Relaxed structures: Si4C

One point defect at a time was put into Si4C: Si vacancy (site 1 of 8); Si vacancy (site 8 of 8). The perfect cell has 30 atoms. Its lattice was held, and the atoms relaxed.

Si4C (Cm), relaxed in PBEsol (VASP):
{"group": "Cm", "cell": {"a": 6.053, "b": 3.495, "c": 14.995, "beta": 97.73}, "sites": [["C", "2a", 0.1068, 0, 0.3201], ["C", "2a", 0.4946, 0, 0.4838], ["Si", "2a", 0.0373, 0.5, 0.6116], ["Si", "2a", 0.1491, 0, 0.4472], ["Si", "2a", 0.2087, 0.5, 0.126], ["Si", "2a", 0.2613, 0.5, 0.2837], ["Si", "2a", 0.3008, 0, 0.9028], ["Si", "2a", 0.353, 0, 0.059], ["Si", "2a", 0.3934, 0.5, 0.6801], ["Si", "2a", 0.4452, 0.5, 0.8358]]}

A neutral Si vacancy (site 1 of 8) in Si4C (Cm), 30-atom cell, relaxed in PBEsol (VASP):
29
Lattice="-5.2418 -3.0264 0 5.2418 -3.0264 0 1.7473 1.0088 14.8591" pbc="T T T"
Si -0.019 -4.025 0.745
Si -1.747 -1.03 0.745
Si 1.765 -0.998 0.745
Si 1.739 -5.039 1.815
Si 0.008 -2.013 1.816
Si 3.494 -2.027 1.815
Si 1.739 -5.039 4.181
Si 0.008 -2.013 4.183
Si 3.494 -2.027 4.181
C -1.75 -3.028 4.755
C 1.75 -3.028 4.766
C 5.242 -3.023 4.766
Si -1.746 -3.026 6.659
Si 1.746 -3.026 6.665
Si 0 -0.001 6.665
C -0.001 -4.024 7.233
C -1.738 -1.015 7.233
C 1.739 -1.013 7.233
Si -0.001 -3.924 9.15
Si -1.652 -1.066 9.15
Si 1.654 -1.063 9.15
Si 1.746 -5.043 10.17
Si 3.495 -2.019 10.17
Si 0.002 -2.017 10.498
Si -3.495 -2.018 12.533
Si 3.494 -2.017 12.533
Si -1.321 -2.78 13.255
Si 1.322 -2.781 13.255
Si -0.001 -0.491 13.255

A neutral Si vacancy (site 8 of 8) in Si4C (Cm), 30-atom cell, relaxed in PBEsol (VASP):
29
Lattice="-5.2418 -3.0264 0 5.2418 -3.0264 0 1.7473 1.0088 14.8591" pbc="T T T"
Si 1.359 -1.233 0.977
Si 0.057 -3.5 1.121
Si -1.255 -1.227 1.121
Si -3.453 -2.019 1.756
Si 3.514 -1.981 1.756
Si -0.054 -2.048 3.963
Si -3.514 -2.038 4.126
Si 3.468 -2.024 4.126
C -1.798 -3.056 4.698
C 1.746 -3.053 4.681
C 5.218 -3.014 4.681
Si -1.75 -3.028 6.571
Si 1.708 -3.026 6.56
Si -0.02 -0.034 6.56
C -0.019 -4.034 7.154
C -1.755 -1.026 7.154
C 1.721 -1.024 7.171
Si -0.012 -4.034 9.051
Si -1.752 -1.02 9.051
Si 1.731 -1.018 9.077
Si 1.735 -5.034 10.125
Si -0.017 -2.028 10.148
Si 3.498 -2.033 10.125
Si 1.739 -5.003 12.473
Si 0.035 -1.997 12.496
Si 3.526 -2.045 12.473
Si -1.754 -3.03 13.49
Si 1.776 -2.989 13.595
Si 0.047 0.006 13.595
